Relaxed structures: VO2

Films of VO2 with (100) faces were cut to different thicknesses. Each has the bulk's composition, and bare surfaces. The in-plane lattice was held at the bulk's, and all atoms relaxed.

VO2 (P-1), spin-polarized, relaxed in r2SCAN:
{"group": "P-1", "cell": {"a": 4.847, "b": 5.2, "c": 5.889, "alpha": 90.1, "beta": 107.43, "gamma": 98.45}, "sites": [["O", "2i", 0.2058, 0.6131, 0.4172], ["O", "2i", 0.2324, 0.0919, 0.2098], ["O", "2i", 0.2556, 0.1139, 0.6545], ["O", "2i", 0.2577, 0.6749, 0.9413], ["V", "2i", 0.0185, 0.754, 0.6413], ["V", "2i", 0.3593, 0.8097, 0.2236]]}

VO2 (P-1), spin-polarized, relaxed in PBEsol:
{"group": "P-1", "cell": {"a": 4.885, "b": 5.066, "c": 5.872, "alpha": 90.23, "beta": 107.51, "gamma": 98.63}, "sites": [["O", "2i", 0.2047, 0.6065, 0.4168], ["O", "2i", 0.228, 0.0953, 0.2113], ["O", "2i", 0.2538, 0.1111, 0.6562], ["O", "2i", 0.2546, 0.6755, 0.9329], ["V", "2i", 0.0137, 0.7595, 0.6382], ["V", "2i", 0.3581, 0.8058, 0.2207]]}

The (100) surface of VO2 (P-1), 4.6 Å film, spin-polarized, relaxed in r2SCAN:
12
Lattice="5.201 0.0068 0 -0.0162 5.8887 0 0 0 16.2948" pbc="T T F"
V 0.496 3.613 6.722
O 4.023 3.513 6.96
O 1.136 5.155 7.021
O 4.181 0.871 7.122
O 1.449 2.187 7.161
V 0.381 0.696 8.03
V 3.295 2.245 8.265
O 2.228 0.754 9.134
O 4.696 2.077 9.173
O 2.524 3.674 9.274
O 4.838 5.324 9.335
V 3.164 5.216 9.573

The (100) surface of VO2 (P-1), 4.6 Å film, spin-polarized, relaxed in PBEsol:
12
Lattice="5.0657 0.0001 0 -0.0233 5.8722 0 0 0 16.2948" pbc="T T F"
V 0.488 3.602 6.713
O 3.888 3.487 6.958
O 1.113 5.156 7.046
O 4.008 0.865 7.145
O 1.408 2.146 7.129
V 0.383 0.694 8.022
V 3.194 2.234 8.273
O 2.169 0.782 9.166
O 4.635 2.063 9.15
O 2.441 3.644 9.249
O 4.732 5.314 9.336
V 3.066 5.198 9.582

The (100) surface of VO2 (P-1), 9.2 Å film, spin-polarized, relaxed in r2SCAN:
24
Lattice="5.201 0.0068 0 -0.0162 5.8887 0 0 0 20.8954" pbc="T T F"
O 1.182 5.153 7.137
O 4.148 0.915 7.198
O 4.145 3.496 7.215
O 1.422 2.206 7.297
V 0.428 0.666 7.952
V 0.438 3.748 7.955
V 3.085 2.211 8.073
O 2.313 0.674 9.215
O 2.291 3.746 9.212
O 4.773 5.157 9.207
O 4.92 2.205 9.346
V 3.115 5.154 9.765
V 4.992 2.205 11.13
O 3.187 5.154 11.55
O 0.609 0.79 11.68
O 3.334 2.203 11.689
O 0.616 3.606 11.684
V 5.022 5.148 12.822
V 2.495 0.798 12.944
V 2.468 3.605 12.94
O 1.484 5.146 13.598
O 3.975 0.555 13.698
O 3.963 3.863 13.681
O 1.724 2.199 13.758

The (100) surface of VO2 (P-1), 9.2 Å film, spin-polarized, relaxed in PBEsol:
24
Lattice="5.0657 0.0001 0 -0.0233 5.8722 0 0 0 20.8954" pbc="T T F"
O 1.158 5.131 7.018
O 4.041 0.915 7.239
O 4.034 3.465 7.238
O 1.392 2.192 7.269
V 0.527 0.6 7.977
V 3.05 2.19 8.007
V 0.515 3.781 7.99
O 2.229 0.687 9.169
O 2.221 3.695 9.171
O 4.717 5.131 9.189
O 4.763 2.197 9.348
V 3.03 5.13 9.771
V 4.857 2.198 11.124
O 3.124 5.131 11.547
O 0.615 0.769 11.726
O 3.169 2.197 11.706
O 0.6 3.633 11.725
V 2.318 0.855 12.918
V 2.306 3.548 12.905
V 4.836 5.138 12.889
O 1.429 5.136 13.627
O 3.869 0.541 13.656
O 3.853 3.863 13.658
O 1.663 2.197 13.878

The (100) surface of VO2 (P-1), 13.8 Å film, spin-polarized, relaxed in r2SCAN:
36
Lattice="5.201 0.0068 0 -0.0162 5.8887 0 0 0 25.496" pbc="T T F"
V 0.465 3.645 6.739
O 4.012 3.579 6.978
O 1.078 5.212 6.979
O 4.131 1.012 7.244
O 1.472 2.218 7.192
V 0.492 0.677 8.118
V 3.178 2.197 8.107
O 2.23 0.634 9.142
O 2.607 3.626 9.331
O 4.72 5.292 9.282
O 4.877 2.077 9.351
V 3.149 5.162 9.816
V 4.94 2.157 11.113
O 0.364 3.654 11.608
O 3.255 5.323 11.578
O 3.379 2.031 11.676
O 0.638 0.771 11.8
V 4.961 5.084 12.677
V 2.392 0.798 12.819
O 1.514 5.104 13.696
O 3.974 3.851 13.82
O 4.098 0.559 13.918
O 1.788 2.221 13.888
V 2.413 3.725 14.383
V 4.204 0.72 15.68
O 2.475 3.805 16.145
O 2.633 0.59 16.214
O 4.746 2.256 16.165
O 5.122 5.248 16.354
V 4.175 3.685 17.389
V 1.66 5.199 17.378
O 0.68 3.657 18.304
O 3.222 4.87 18.252
O 1.074 0.663 18.516
O 3.341 2.303 18.518
V 1.687 2.23 18.757

The (100) surface of VO2 (P-1), 13.8 Å film, spin-polarized, relaxed in PBEsol:
36
Lattice="5.0657 0.0001 0 -0.0233 5.8722 0 0 0 25.496" pbc="T T F"
V 0.415 3.606 6.781
O 1.084 5.189 6.948
O 3.802 3.568 6.99
O 4.044 1.011 7.216
O 1.428 2.154 7.178
V 0.489 0.622 8.027
V 3.08 2.236 8.122
O 2.174 0.658 9.143
O 4.635 5.276 9.223
O 4.72 2.055 9.324
O 2.483 3.627 9.332
V 3.063 5.158 9.799
V 4.836 2.162 11.086
O 0.334 3.696 11.601
O 3.183 5.301 11.581
O 3.281 2 11.689
O 0.658 0.777 11.809
V 4.799 5.077 12.691
V 2.355 0.779 12.805
O 1.43 5.079 13.687
O 3.873 3.856 13.807
O 3.971 0.555 13.915
O 1.755 2.16 13.895
V 2.318 3.694 14.41
V 4.091 0.698 15.697
O 4.671 2.229 16.164
O 2.434 3.801 16.172
O 2.519 0.58 16.273
O 4.98 5.198 16.353
V 4.074 3.62 17.373
V 1.6 5.234 17.469
O 0.661 3.701 18.318
O 3.11 4.845 18.28
O 1.004 0.666 18.548
O 3.352 2.288 18.506
V 1.674 2.25 18.715
